Tetragonal Sr2PbHf3O9 from first principles

The starting structure is that of SrHfO3 (Pm-3m), with 1/3 of the Sr replaced by Pb in one ordered arrangement.

Method
We optimised the atoms and lattice with plane-wave PBE in VASP, keeping the symmetry. We then ran the hybrid PBE0@PBE (GPAW) on the result. For comparison we relaxed it with the machine-learned potential MACE-MPA-0.

Computing times, on virtual CPUs of a shared server
Method | k-points | One run
PBE (VASP) | 6×6×2 | not given
PBE0@PBE (GPAW) | 4×4×1 | 3.8 min on 4 CPUs
MACE-MPA-0 | n/a | under 1 s on 1 CPU
One run is the wall time to compute the 15-atom cell from scratch, at fixed geometry with those k-points, plus any analysis of its bands, orbitals and charges, which differs between methods.

A machine-learned potential finds that this structure, once disturbed, distorts and gains at least 16 meV per atom. Spin-orbit coupling is left out of the properties listed below, though the crystal holds Pb.

Properties
Property | Method and value
Band gap (eV) | PBE gives 3.09, PBE0@PBE gives 5.20
Formation energy (eV/atom) | PBE gives −3.104, MACE-MPA-0 gives −3.252
Volume per atom (Å³) | PBE gives 14.22, MACE-MPA-0 gives 14.25
Bulk modulus (GPa) | MACE-MPA-0 gives 167
Harmonic-mean electron mass (m_e) | PBE gives 0.833
Harmonic-mean hole mass (m_e) | PBE gives 1.65
Highest TO phonon at Γ (cm⁻¹) | PBE gives 767, MACE-MPA-0 gives 800

In PBE the gap is indirect; the valence edge is mainly O p.

Stability
At 0 K, PBE finds it unstable, with imaginary vibration at the zone centre (down to 80i cm⁻¹).

Structure
The crystal is tetragonal, P4/mmm (No. 123), with a = 4.142 Å, c = 12.431 Å. Its sites are O 2f (0, 1/2, 0), 2g (0, 0, 0.1664), 4i (0, 1/2, 0.3293), 1b (0, 0, 1/2); Sr 2h (1/2, 1/2, 0.1662); Hf 1a (0, 0, 0), 2g (0, 0, 0.3325); Pb 1d (1/2, 1/2, 1/2). Hf has 6 O at 2.07 to 2.08 Å.